Relaxed structures: Sr2TeH2

In Sr2TeH2, one Te atom in 9 was replaced by Se or I. All runs used one cell of 45 atoms, in which the atoms and the lattice relaxed.

Sr2TeH2 (I4/mmm), relaxed in r2SCAN+SOC:
{"group": "I4/mmm", "cell": {"a": 4.169, "c": 13.03}, "sites": [["H", "4d", 0, 0.5, 0.25], ["Sr", "4e", 0, 0, 0.354], ["Te", "2a", 0, 0, 0]]}

Se substituting for Te in Sr2TeH2 (I4/mmm), 1 in 9, relaxed in r2SCAN:
{"group": "I4/mmm", "cell": {"a": 12.447, "c": 13.011}, "sites": [["H", "4d", 0, 0.5, 0.25], ["H", "16k", 0.1673, 0.3327, 0.25], ["H", "16n", 0, 0.1656, 0.2501], ["Se", "2a", 0, 0, 0], ["Sr", "4e", 0, 0, 0.3556], ["Sr", "16m", 0.1646, 0.1646, 0.1443], ["Sr", "16n", 0, 0.3328, 0.3538], ["Te", "8h", 0.1672, 0.1672, 0.5], ["Te", "8i", 0, 0.3324, 0]]}

Se substituting for Te in Sr2TeH2 (I4/mmm), 1 in 9, relaxed in PBEsol:
{"group": "I4/mmm", "cell": {"a": 12.29, "c": 12.783}, "sites": [["H", "4d", 0, 0.5, 0.25], ["H", "16k", 0.1674, 0.3326, 0.25], ["H", "16n", 0, 0.1657, 0.2501], ["Se", "2a", 0, 0, 0], ["Sr", "4e", 0, 0, 0.3558], ["Sr", "16m", 0.1646, 0.1646, 0.1441], ["Sr", "16n", 0, 0.3327, 0.3539], ["Te", "8h", 0.167, 0.167, 0.5], ["Te", "8i", 0, 0.3328, 0]]}

Se substituting for Te in Sr2TeH2 (I4/mmm), 1 in 9, relaxed in r2SCAN+SOC:
{"group": "I4/mmm", "cell": {"a": 12.447, "c": 13.016}, "sites": [["H", "4d", 0, 0.5, 0.25], ["H", "16k", 0.1673, 0.3327, 0.25], ["H", "16n", 0, 0.1656, 0.25], ["Se", "2a", 0, 0, 0], ["Sr", "4e", 0, 0, 0.3556], ["Sr", "16m", 0.1646, 0.1646, 0.1443], ["Sr", "16n", 0, 0.3328, 0.3538], ["Te", "8h", 0.1671, 0.1671, 0.5], ["Te", "8i", 0, 0.3324, 0]]}

I substituting for Te in Sr2TeH2 (I4/mmm), 1 in 9, relaxed in r2SCAN:
{"group": "I4/mmm", "cell": {"a": 12.527, "c": 13.058}, "sites": [["H", "4d", 0, 0.5, 0.25], ["H", "16k", 0.1663, 0.3337, 0.25], ["H", "16n", 0, 0.1655, 0.2469], ["I", "2a", 0, 0, 0], ["Sr", "4e", 0, 0, 0.3543], ["Sr", "16m", 0.1699, 0.1699, 0.1482], ["Sr", "16n", 0, 0.3331, 0.3536], ["Te", "8h", 0.1665, 0.1665, 0.5], ["Te", "8i", 0, 0.3297, 0]]}

I substituting for Te in Sr2TeH2 (I4/mmm), 1 in 9, relaxed in PBEsol:
{"group": "I4/mmm", "cell": {"a": 12.362, "c": 12.821}, "sites": [["H", "4d", 0, 0.5, 0.25], ["H", "16k", 0.1663, 0.3337, 0.25], ["H", "16n", 0, 0.1654, 0.2473], ["I", "2a", 0, 0, 0], ["Sr", "4e", 0, 0, 0.3548], ["Sr", "16m", 0.1696, 0.1696, 0.1481], ["Sr", "16n", 0, 0.3331, 0.3537], ["Te", "8h", 0.1667, 0.1667, 0.5], ["Te", "8i", 0, 0.3297, 0]]}

I substituting for Te in Sr2TeH2 (I4/mmm), 1 in 9, relaxed in r2SCAN+SOC:
{"group": "I4/mmm", "cell": {"a": 12.523, "c": 13.063}, "sites": [["H", "4d", 0, 0.5, 0.25], ["H", "16k", 0.1663, 0.3337, 0.25], ["H", "16n", 0, 0.1655, 0.2469], ["I", "2a", 0, 0, 0], ["Sr", "4e", 0, 0, 0.3542], ["Sr", "16m", 0.1699, 0.1699, 0.1482], ["Sr", "16n", 0, 0.333, 0.3535], ["Te", "8h", 0.1665, 0.1665, 0.5], ["Te", "8i", 0, 0.3297, 0]]}
